Relaxed structures from a DFT study of Pb on Al's site in AlN (P63mc)

They can include metastable forms and reference structures, such as a clean host or a free molecule. Learned potentials proposed many of the starting structures, and made any amorphous part.

A periodic cell (Al31N32Pb, charge +1), relaxed in HSE06:
64
Lattice="7.7677 2.6908 -4.9791 -1.5535 8.0724 -4.9791 7.7677 2.6908 4.9791" pbc="T T T"
N 4.66 9.884 -8.058
N 7.771 9.875 -8.053
Al 3.115 8.966 -7.467
Al 6.21 8.983 -7.468
N 4.673 6.27 -5.562
N 7.762 6.469 -5.637
N 3.142 8.961 -5.573
N 6.211 9 -5.575
N 9.332 8.99 -5.573
N 10.861 11.639 -5.573
Pb 7.773 4.482 -4.971
Al 3.114 7.17 -4.981
Al 6.175 7.237 -4.969
Al 9.352 7.23 -4.971
Al 4.667 9.864 -4.968
Al 7.773 9.855 -4.971
Al 10.873 9.866 -4.974
Al 12.395 12.502 -4.971
N 1.567 4.496 -3.083
N 4.664 4.482 -3.073
N 10.869 4.476 -3.074
N 3.111 7.173 -3.087
N 6.217 7.173 -3.073
N 9.305 7.166 -3.079
N 12.399 7.186 -3.085
N 4.657 9.848 -3.083
N 7.769 9.844 -3.084
N 10.871 9.868 -3.075
N 13.957 9.886 -3.086
N 7.766 4.485 -2.854
Al 3.103 3.586 -2.485
Al 1.566 6.282 -2.489
Al 4.658 6.279 -2.488
Al 10.861 6.274 -2.489
Al 3.109 8.955 -2.489
Al 6.213 8.972 -2.485
Al 9.327 8.963 -2.489
Al 12.421 8.972 -2.486
Al 6.169 3.568 -2.409
Al 9.363 3.563 -2.408
Al 7.761 6.327 -2.41
N 1.726 0.796 -0.657
N 13.813 6.187 -0.657
N 3.095 3.58 -0.584
N 4.654 6.281 -0.593
N 10.846 6.264 -0.596
N 9.346 8.942 -0.594
N 6.214 8.983 -0.584
N 6.197 3.591 -0.531
N 9.324 3.585 -0.53
N 7.755 6.291 -0.532
Al 3.181 1.793 0.011
Al 4.638 4.5 0.008
Al 7.762 4.488 0.025
Al 10.886 4.484 0.008
Al 6.189 7.186 0.008
Al 9.325 7.17 0.011
Al 12.355 7.177 0.01
Al 7.805 9.802 0.011
N 10.895 4.493 1.895
N 7.763 4.487 1.951
Al 6.171 3.57 2.423
Al 9.358 3.566 2.421
Al 7.761 6.325 2.422

A periodic cell (Al31N32Pb, net moment 1 μB), relaxed in HSE06:
64
Lattice="7.7677 2.6908 -4.9791 -1.5535 8.0724 -4.9791 7.7677 2.6908 4.9791" pbc="T T T"
N 4.659 9.887 -8.049
N 7.777 9.874 -8.043
Al 3.115 8.969 -7.453
Al 6.211 8.988 -7.459
N 7.758 6.55 -5.676
N 4.67 6.272 -5.551
N 3.156 8.96 -5.561
N 6.206 9.015 -5.567
N 9.345 8.995 -5.561
N 10.864 11.626 -5.561
Al 3.114 7.171 -4.972
Al 6.188 7.237 -4.971
Al 9.334 7.225 -4.972
Al 7.778 9.846 -4.96
Al 4.667 9.864 -4.951
Al 10.876 9.865 -4.961
Al 12.392 12.521 -4.972
Pb 7.77 4.48 -4.92
N 1.576 4.498 -3.076
N 4.664 4.48 -3.064
N 10.872 4.472 -3.064
N 3.112 7.172 -3.078
N 6.219 7.174 -3.064
N 9.301 7.166 -3.07
N 12.386 7.194 -3.08
N 4.66 9.839 -3.076
N 7.769 9.83 -3.082
N 10.869 9.869 -3.061
N 13.944 9.893 -3.08
N 7.766 4.485 -2.652
Al 3.104 3.585 -2.474
Al 1.567 6.279 -2.475
Al 4.662 6.277 -2.486
Al 10.857 6.271 -2.48
Al 3.112 8.956 -2.475
Al 6.214 8.972 -2.474
Al 9.325 8.961 -2.474
Al 12.42 8.973 -2.472
Al 6.172 3.571 -2.38
Al 9.36 3.565 -2.377
Al 7.761 6.322 -2.38
N 1.804 0.752 -0.703
N 13.741 6.15 -0.697
N 3.091 3.579 -0.574
N 4.654 6.282 -0.588
N 10.83 6.262 -0.587
N 9.354 8.931 -0.582
N 6.213 8.986 -0.574
N 6.168 3.582 -0.496
N 9.35 3.571 -0.495
N 7.749 6.32 -0.496
Al 3.174 1.779 0.009
Al 4.627 4.501 0.022
Al 7.761 4.488 -0.013
Al 10.897 4.485 0.019
Al 6.183 7.196 0.022
Al 9.326 7.171 0.028
Al 12.361 7.166 0.008
Al 7.813 9.814 0.009
N 7.763 4.487 1.933
N 10.906 4.501 1.897
Al 6.169 3.571 2.427
Al 9.361 3.564 2.421
Al 7.759 6.325 2.427

A periodic cell (Al31N32Pb, charge -1), relaxed in HSE06:
64
Lattice="7.7677 2.6908 -4.9791 -1.5535 8.0724 -4.9791 7.7677 2.6908 4.9791" pbc="T T T"
N 4.661 9.897 -8.055
N 7.781 9.881 -8.05
Al 3.115 8.973 -7.452
Al 6.214 8.994 -7.462
N 7.753 6.55 -5.739
N 4.667 6.273 -5.553
N 3.153 8.949 -5.561
N 6.204 9.019 -5.569
N 9.357 8.98 -5.559
N 10.883 11.623 -5.56
Al 3.116 7.17 -4.971
Al 6.209 7.224 -4.995
Al 9.306 7.2 -4.991
Al 7.79 9.825 -4.952
Al 10.879 9.863 -4.965
Al 12.399 12.557 -4.991
Al 4.657 9.849 -4.942
Pb 7.768 4.482 -4.819
N 1.593 4.504 -3.078
N 4.678 4.478 -3.075
N 10.868 4.466 -3.071
N 3.111 7.172 -3.075
N 6.228 7.162 -3.075
N 9.295 7.159 -3.077
N 12.366 7.208 -3.084
N 4.664 9.822 -3.078
N 7.766 9.811 -3.082
N 10.861 9.872 -3.066
N 13.922 9.904 -3.083
Al 3.112 3.591 -2.477
Al 1.564 6.275 -2.471
Al 4.668 6.273 -2.498
Al 10.853 6.266 -2.483
Al 3.114 8.961 -2.472
Al 6.214 8.962 -2.476
Al 9.321 8.959 -2.472
Al 12.413 8.977 -2.472
Al 6.175 3.57 -2.34
Al 9.364 3.563 -2.336
N 7.77 4.483 -2.254
Al 7.762 6.321 -2.34
N 1.798 0.756 -0.762
N 13.738 6.153 -0.76
N 3.076 3.573 -0.579
N 4.657 6.28 -0.599
N 10.826 6.261 -0.591
N 9.361 8.938 -0.581
N 6.211 9.003 -0.579
N 6.098 3.545 -0.455
N 9.422 3.529 -0.451
N 7.745 6.4 -0.456
Al 7.763 4.487 -0.187
Al 3.149 1.764 -0.013
Al 4.6 4.498 0.028
Al 10.921 4.485 0.027
Al 6.171 7.22 0.029
Al 9.334 7.185 0.037
Al 12.384 7.154 -0.016
Al 7.814 9.845 -0.013
N 7.762 4.488 1.863
N 10.921 4.514 1.897
Al 6.177 3.58 2.384
Al 9.349 3.571 2.381
Al 7.755 6.314 2.383

A periodic cell (Al31N32Pb, charge -2, net moment 1 μB), relaxed in HSE06:
64
Lattice="7.7677 2.6908 -4.9791 -1.5535 8.0724 -4.9791 7.7677 2.6908 4.9791" pbc="T T T"
N 4.657 9.899 -8.051
N 7.78 9.87 -8.045
Al 6.211 8.985 -7.457
Al 3.098 8.979 -7.442
N 7.776 6.601 -5.768
N 4.648 6.285 -5.564
N 3.147 8.959 -5.554
N 6.202 9.003 -5.571
N 9.371 8.976 -5.559
N 10.894 11.61 -5.557
Al 4.678 4.477 -4.973
Al 3.104 7.176 -4.978
Al 6.217 7.178 -4.978
Al 9.315 7.191 -4.989
Al 7.791 9.816 -4.971
Al 10.881 9.861 -4.961
Al 12.41 12.553 -4.992
Al 4.659 9.837 -4.948
Pb 7.689 4.546 -4.747
N 1.596 4.505 -3.086
N 10.884 4.472 -3.061
N 3.108 7.175 -3.078
N 9.293 7.162 -3.068
N 12.371 7.213 -3.088
N 4.667 9.816 -3.09
N 7.76 9.803 -3.108
N 10.855 9.877 -3.066
N 13.918 9.898 -3.087
N 4.651 4.481 -3.044
N 6.215 7.181 -3.049
Al 3.1 3.585 -2.474
Al 1.565 6.271 -2.469
Al 4.662 6.276 -2.488
Al 10.864 6.272 -2.473
Al 3.122 8.965 -2.468
Al 6.212 8.973 -2.476
Al 9.309 8.971 -2.463
Al 12.406 8.981 -2.471
Al 9.352 3.574 -2.374
Al 6.162 3.583 -2.339
Al 7.75 6.33 -2.329
N 7.76 4.492 -2.211
N 1.858 0.706 -0.814
N 13.722 6.105 -0.792
N 3.081 3.574 -0.578
N 4.66 6.277 -0.59
N 10.847 6.271 -0.587
N 9.354 8.932 -0.575
N 6.211 8.991 -0.578
N 6.099 3.536 -0.451
N 9.434 3.522 -0.468
N 7.756 6.404 -0.447
Al 7.77 4.482 -0.195
Al 3.107 1.76 -0.011
Al 4.605 4.49 0.027
Al 10.931 4.488 0.01
Al 6.179 7.216 0.029
Al 9.351 7.186 0.035
Al 7.801 9.862 -0.016
N 7.766 4.486 1.839
N 10.92 4.519 1.875
Al 6.188 3.574 2.378
Al 9.35 3.566 2.381
Al 7.762 6.31 2.375

A periodic cell (Al31N32Pb, charge -3, net moment 2 μB), relaxed in HSE06:
64
Lattice="7.7677 2.6908 -4.9791 -1.5535 8.0724 -4.9791 7.7677 2.6908 4.9791" pbc="T T T"
N 7.785 9.839 -8.029
N 4.636 9.863 -8.033
Al 6.205 8.965 -7.456
Al 3.078 8.97 -7.441
N 7.74 6.675 -5.842
N 4.629 6.285 -5.572
N 3.122 8.959 -5.553
N 6.18 9.003 -5.575
N 9.377 8.952 -5.553
N 10.908 11.604 -5.552
Al 9.276 7.132 -4.985
Al -0.01 7.202 -4.987
Al 3.08 7.18 -4.976
Al 6.214 7.168 -5.003
Al 4.639 9.838 -4.968
Al 7.79 9.794 -4.992
Al 10.875 9.855 -4.963
Al 12.434 12.601 -4.985
Pb 7.776 4.467 -4.658
N 1.596 4.489 -3.116
N 4.651 4.475 -3.072
N 3.1 7.169 -3.076
N 6.207 7.172 -3.073
N 9.302 7.181 -3.054
N 12.351 7.223 -3.127
N 4.669 9.811 -3.116
N 7.751 9.795 -3.131
N 10.843 9.874 -3.065
N 13.893 9.893 -3.126
N 10.898 4.467 -3.05
Al 3.095 3.578 -2.498
Al 1.56 6.239 -2.46
Al 4.658 6.269 -2.509
Al 10.865 6.272 -2.477
Al 3.136 8.967 -2.459
Al 6.208 8.967 -2.498
Al 9.297 8.978 -2.462
Al 12.395 8.977 -2.486
Al 6.174 3.563 -2.378
Al 9.357 3.556 -2.381
Al 7.759 6.309 -2.379
N 7.765 4.475 -2.189
N 1.882 0.696 -0.874
N 13.613 6.088 -0.864
N 3.078 3.573 -0.607
N 4.648 6.275 -0.617
N 10.818 6.275 -0.595
N 9.328 8.945 -0.574
N 6.203 8.984 -0.607
N 6.081 3.534 -0.474
N 9.441 3.507 -0.474
N 7.737 6.404 -0.475
Al 7.761 4.477 -0.216
Al 3.069 1.772 -0.008
Al 4.589 4.492 -0.004
Al 10.939 4.485 -0.013
Al 6.162 7.216 -0.004
Al 9.324 7.192 0.011
Al 12.425 7.162 -0.023
N 7.752 4.483 1.802
N 10.918 4.518 1.848
Al 9.339 3.566 2.336
Al 6.166 3.575 2.352
Al 7.744 6.309 2.352

A periodic cell (Al31N32Pb, charge +1), relaxed in DD-RSH-CAM:
64
Lattice="7.7677 2.6908 -4.9791 -1.5535 8.0724 -4.9791 7.7677 2.6908 4.9791" pbc="T T T"
N 4.66 9.884 -8.058
N 7.771 9.874 -8.053
Al 3.114 8.966 -7.466
Al 6.211 8.982 -7.467
N 4.673 6.27 -5.562
N 7.762 6.467 -5.636
N 3.142 8.961 -5.572
N 6.211 9 -5.574
N 9.333 8.99 -5.572
N 10.861 11.638 -5.572
Pb 7.773 4.482 -4.975
Al 3.114 7.171 -4.98
Al 6.176 7.236 -4.97
Al 9.351 7.23 -4.972
Al 4.667 9.864 -4.968
Al 7.773 9.855 -4.97
Al 10.873 9.866 -4.974
Al 12.394 12.503 -4.972
N 1.567 4.495 -3.083
N 4.664 4.482 -3.073
N 10.869 4.477 -3.074
N 3.111 7.173 -3.086
N 6.217 7.173 -3.074
N 9.305 7.166 -3.079
N 12.399 7.185 -3.085
N 4.657 9.849 -3.083
N 7.769 9.845 -3.084
N 10.871 9.868 -3.075
N 13.957 9.886 -3.086
N 7.766 4.485 -2.86
Al 3.103 3.586 -2.485
Al 1.567 6.282 -2.488
Al 4.658 6.279 -2.487
Al 10.861 6.274 -2.489
Al 3.11 8.955 -2.487
Al 6.213 8.973 -2.485
Al 9.327 8.964 -2.488
Al 12.421 8.972 -2.486
Al 6.17 3.568 -2.411
Al 9.362 3.564 -2.409
Al 7.761 6.325 -2.412
N 1.724 0.798 -0.656
N 13.815 6.188 -0.656
N 3.095 3.58 -0.584
N 4.655 6.281 -0.592
N 10.846 6.265 -0.595
N 9.345 8.942 -0.593
N 6.214 8.983 -0.583
N 6.197 3.591 -0.533
N 9.325 3.585 -0.532
N 7.755 6.291 -0.534
Al 3.18 1.792 0.01
Al 4.64 4.499 0.009
Al 7.762 4.488 0.022
Al 10.886 4.484 0.009
Al 6.19 7.185 0.008
Al 9.325 7.17 0.011
Al 12.355 7.176 0.009
Al 7.805 9.803 0.01
N 7.763 4.487 1.949
N 10.894 4.493 1.895
Al 6.17 3.569 2.425
Al 9.358 3.566 2.423
Al 7.761 6.325 2.424

A periodic cell (Al31N32Pb, net moment 1 μB), relaxed in DD-RSH-CAM:
64
Lattice="7.7677 2.6908 -4.9791 -1.5535 8.0724 -4.9791 7.7677 2.6908 4.9791" pbc="T T T"
N 4.658 9.887 -8.049
N 7.777 9.874 -8.042
Al 3.115 8.969 -7.453
Al 6.211 8.988 -7.459
N 7.758 6.549 -5.676
N 4.67 6.272 -5.552
N 3.156 8.96 -5.56
N 6.205 9.014 -5.566
N 9.345 8.995 -5.561
N 10.864 11.626 -5.561
Al 3.114 7.17 -4.972
Al 6.189 7.237 -4.972
Al 9.333 7.225 -4.972
Al 7.778 9.847 -4.96
Al 4.666 9.863 -4.951
Al 10.876 9.865 -4.961
Al 12.391 12.521 -4.972
Pb 7.77 4.48 -4.922
N 1.576 4.498 -3.076
N 4.664 4.48 -3.064
N 10.872 4.472 -3.063
N 3.112 7.172 -3.077
N 6.219 7.174 -3.064
N 9.301 7.166 -3.07
N 12.386 7.193 -3.081
N 4.66 9.839 -3.076
N 7.769 9.831 -3.082
N 10.869 9.869 -3.062
N 13.945 9.893 -3.08
N 7.766 4.485 -2.653
Al 3.104 3.585 -2.475
Al 1.567 6.28 -2.474
Al 4.663 6.277 -2.485
Al 10.856 6.271 -2.479
Al 3.113 8.956 -2.475
Al 6.214 8.973 -2.475
Al 9.325 8.961 -2.474
Al 12.42 8.973 -2.474
Al 6.173 3.571 -2.38
Al 9.358 3.566 -2.377
Al 7.761 6.321 -2.379
N 1.803 0.752 -0.703
N 13.742 6.15 -0.697
N 3.091 3.579 -0.575
N 4.655 6.281 -0.587
N 10.83 6.263 -0.587
N 9.353 8.931 -0.581
N 6.213 8.986 -0.575
N 6.169 3.581 -0.497
N 9.349 3.571 -0.496
N 7.75 6.32 -0.497
Al 3.174 1.779 0.008
Al 4.628 4.5 0.022
Al 7.761 4.488 -0.012
Al 10.896 4.484 0.019
Al 6.184 7.195 0.023
Al 9.326 7.171 0.028
Al 12.362 7.165 0.007
Al 7.813 9.815 0.009
N 7.763 4.487 1.935
N 10.906 4.5 1.897
Al 6.167 3.57 2.429
Al 9.363 3.563 2.423
Al 7.759 6.327 2.429

A periodic cell (Al31N32Pb, charge -1), relaxed in DD-RSH-CAM:
64
Lattice="7.7677 2.6908 -4.9791 -1.5535 8.0724 -4.9791 7.7677 2.6908 4.9791" pbc="T T T"
N 4.66 9.896 -8.054
N 7.781 9.881 -8.049
Al 3.114 8.973 -7.451
Al 6.213 8.995 -7.461
N 7.754 6.55 -5.739
N 4.668 6.273 -5.554
N 3.154 8.949 -5.56
N 6.204 9.019 -5.568
N 9.357 8.981 -5.559
N 10.882 11.623 -5.559
Al 3.116 7.169 -4.971
Al 6.21 7.224 -4.996
Al 9.305 7.201 -4.992
Al 7.79 9.827 -4.951
Al 10.879 9.864 -4.965
Al 12.397 12.557 -4.991
Al 4.657 9.849 -4.942
Pb 7.768 4.482 -4.839
N 1.593 4.504 -3.079
N 4.679 4.477 -3.075
N 10.868 4.465 -3.07
N 3.112 7.172 -3.075
N 6.228 7.162 -3.075
N 9.294 7.16 -3.076
N 12.365 7.207 -3.085
N 4.663 9.822 -3.079
N 7.766 9.811 -3.083
N 10.861 9.872 -3.067
N 13.922 9.904 -3.084
Al 3.112 3.591 -2.477
Al 1.565 6.275 -2.471
Al 4.669 6.272 -2.496
Al 10.852 6.266 -2.482
Al 3.115 8.96 -2.472
Al 6.214 8.963 -2.477
Al 9.32 8.96 -2.471
Al 12.412 8.978 -2.474
Al 6.177 3.571 -2.338
Al 9.361 3.564 -2.334
Al 7.762 6.319 -2.338
N 7.77 4.483 -2.248
N 1.797 0.756 -0.762
N 13.738 6.153 -0.76
N 3.075 3.573 -0.58
N 4.657 6.28 -0.597
N 10.826 6.262 -0.59
N 9.361 8.938 -0.58
N 6.211 9.003 -0.579
N 6.098 3.544 -0.456
N 9.423 3.529 -0.452
N 7.746 6.401 -0.456
Al 7.763 4.487 -0.188
Al 3.149 1.762 -0.014
Al 4.601 4.496 0.029
Al 10.919 4.484 0.028
Al 6.173 7.22 0.029
Al 9.333 7.186 0.037
Al 12.384 7.153 -0.017
Al 7.815 9.845 -0.014
N 7.762 4.488 1.867
N 10.921 4.514 1.896
Al 6.175 3.578 2.385
Al 9.351 3.57 2.382
Al 7.755 6.317 2.384

A periodic cell (Al31N32Pb, charge -2, net moment 1 μB), relaxed in DD-RSH-CAM:
64
Lattice="7.7677 2.6908 -4.9791 -1.5535 8.0724 -4.9791 7.7677 2.6908 4.9791" pbc="T T T"
N 4.658 9.902 -8.05
N 7.78 9.869 -8.044
Al 6.211 8.988 -7.454
Al 3.1 8.979 -7.445
N 7.779 6.604 -5.767
N 4.647 6.286 -5.566
N 3.15 8.958 -5.557
N 6.202 8.999 -5.567
N 9.369 8.979 -5.561
N 10.89 11.61 -5.56
Al 4.68 4.478 -4.973
Al 3.104 7.177 -4.978
Al 6.219 7.174 -4.976
Al 9.316 7.196 -4.989
Al 7.79 9.818 -4.969
Al 10.879 9.862 -4.961
Al 12.406 12.547 -4.993
Al 4.659 9.838 -4.948
Pb 7.676 4.557 -4.747
N 1.595 4.504 -3.088
N 10.884 4.471 -3.06
N 3.111 7.172 -3.077
N 9.292 7.16 -3.067
N 12.37 7.21 -3.087
N 4.667 9.816 -3.091
N 7.761 9.803 -3.108
N 10.858 9.876 -3.065
N 13.921 9.901 -3.087
N 4.647 4.479 -3.042
N 6.214 7.185 -3.045
Al 3.098 3.584 -2.473
Al 1.566 6.27 -2.472
Al 4.665 6.274 -2.486
Al 10.861 6.27 -2.471
Al 3.123 8.963 -2.471
Al 6.213 8.976 -2.475
Al 9.311 8.97 -2.466
Al 12.409 8.979 -2.474
Al 9.348 3.576 -2.373
Al 6.165 3.586 -2.337
Al 7.748 6.326 -2.328
N 7.76 4.491 -2.206
N 1.863 0.705 -0.821
N 13.719 6.101 -0.791
N 3.08 3.572 -0.576
N 4.659 6.278 -0.588
N 10.849 6.272 -0.584
N 9.357 8.931 -0.578
N 6.214 8.995 -0.577
N 6.095 3.535 -0.451
N 9.435 3.521 -0.471
N 7.755 6.407 -0.446
Al 7.769 4.482 -0.203
Al 3.11 1.756 -0.012
Al 4.603 4.489 0.028
Al 10.927 4.486 0.011
Al 6.179 7.219 0.03
Al 9.35 7.186 0.034
Al 7.807 9.865 -0.017
N 7.764 4.487 1.84
N 10.922 4.519 1.874
Al 6.186 3.572 2.38
Al 9.353 3.566 2.378
Al 7.763 6.311 2.379

A periodic cell (Al31N32Pb, charge -3, net moment 2 μB), relaxed in DD-RSH-CAM:
64
Lattice="7.7677 2.6908 -4.9791 -1.5535 8.0724 -4.9791 7.7677 2.6908 4.9791" pbc="T T T"
N 7.786 9.84 -8.028
N 4.635 9.864 -8.033
Al 6.205 8.967 -7.456
Al 3.078 8.97 -7.441
N 7.741 6.678 -5.841
N 4.63 6.285 -5.575
N 3.124 8.958 -5.554
N 6.18 9.005 -5.575
N 9.376 8.955 -5.553
N 10.905 11.603 -5.553
Al 9.277 7.135 -4.987
Al -0.008 7.201 -4.989
Al 3.082 7.179 -4.977
Al 6.215 7.17 -5.005
Al 4.639 9.838 -4.968
Al 7.79 9.797 -4.99
Al 10.874 9.855 -4.964
Al 12.431 12.599 -4.987
Pb 7.776 4.467 -4.665
N 1.596 4.49 -3.117
N 4.651 4.475 -3.072
N 3.101 7.168 -3.077
N 6.208 7.172 -3.073
N 9.301 7.182 -3.054
N 12.351 7.222 -3.127
N 4.668 9.81 -3.117
N 7.752 9.795 -3.13
N 10.842 9.874 -3.066
N 13.893 9.894 -3.127
N 10.898 4.467 -3.05
Al 3.096 3.579 -2.499
Al 1.561 6.24 -2.46
Al 4.659 6.268 -2.508
Al 10.863 6.271 -2.477
Al 3.135 8.966 -2.46
Al 6.207 8.967 -2.499
Al 9.298 8.977 -2.462
Al 12.395 8.978 -2.49
Al 6.175 3.564 -2.375
Al 9.356 3.557 -2.377
Al 7.759 6.307 -2.376
N 7.765 4.475 -2.186
N 1.884 0.695 -0.872
N 13.611 6.085 -0.863
N 3.079 3.574 -0.608
N 4.648 6.275 -0.616
N 10.816 6.274 -0.595
N 9.33 8.944 -0.575
N 6.203 8.983 -0.608
N 6.08 3.533 -0.475
N 9.44 3.508 -0.474
N 7.738 6.405 -0.476
Al 7.76 4.478 -0.219
Al 3.071 1.771 -0.01
Al 4.59 4.491 -0.003
Al 10.936 4.484 -0.011
Al 6.164 7.216 -0.003
Al 9.324 7.192 0.012
Al 12.424 7.161 -0.025
N 7.751 4.483 1.807
N 10.918 4.518 1.849
Al 9.341 3.565 2.34
Al 6.163 3.574 2.355
Al 7.745 6.313 2.355

A periodic cell (Al31N32Pb, charge -3), relaxed in DD-RSH-CAM:
64
Lattice="7.7677 2.6908 -4.9791 -1.5535 8.0724 -4.9791 7.7677 2.6908 4.9791" pbc="T T T"
N 4.654 9.907 -8.068
N 7.783 9.861 -8.062
Al 6.209 8.983 -7.47
Al 3.076 8.984 -7.447
N 0.454 8.687 -5.916
N 7.796 6.629 -5.799
N 4.629 6.3 -5.596
N 3.165 8.971 -5.566
N 6.205 8.983 -5.593
N 9.382 8.973 -5.585
N 10.898 11.595 -5.583
Al 4.756 4.5 -4.966
Al 6.227 7.12 -4.978
Al 3.093 7.185 -5.005
Al 9.319 7.188 -5.003
Al 4.673 9.834 -4.975
Al 7.792 9.807 -5.014
Al 10.88 9.859 -4.974
Al 12.41 12.544 -5.013
Pb 7.592 4.606 -4.701
N 7.752 9.787 -3.161
N 1.593 4.5 -3.11
N 10.898 4.477 -3.073
N 3.107 7.176 -3.099
N 9.291 7.167 -3.078
N 12.372 7.218 -3.118
N 4.674 9.813 -3.124
N 10.851 9.881 -3.082
N 13.918 9.897 -3.11
N 4.615 4.488 -3.028
N 6.199 7.203 -3.039
Al 3.085 3.58 -2.489
Al 1.567 6.264 -2.493
Al 4.657 6.28 -2.495
Al 10.873 6.277 -2.481
Al 3.131 8.969 -2.492
Al 6.212 8.986 -2.495
Al 9.298 8.992 -2.467
Al 12.403 8.983 -2.492
Al 6.152 3.606 -2.364
Al 9.332 3.592 -2.44
Al 7.738 6.342 -2.339
N 7.751 4.509 -2.203
N 13.694 6.056 -0.847
N 3.078 3.565 -0.594
N 4.66 6.278 -0.598
N 10.868 6.279 -0.603
N 9.357 8.908 -0.584
N 6.219 8.994 -0.594
N 6.102 3.535 -0.471
N 9.443 3.516 -0.509
N 7.761 6.408 -0.458
Al 7.778 4.48 -0.226
Al 3.076 1.746 -0.029
Al 4.604 4.481 0.001
Al 10.939 4.492 -0.032
Al 6.185 7.22 0.01
Al 9.367 7.175 0.017
Al 7.808 9.881 -0.039
N 7.771 4.483 1.811
N 10.928 4.534 1.824
Al 9.371 3.553 2.332
Al 6.189 3.567 2.351
Al 7.766 6.308 2.361
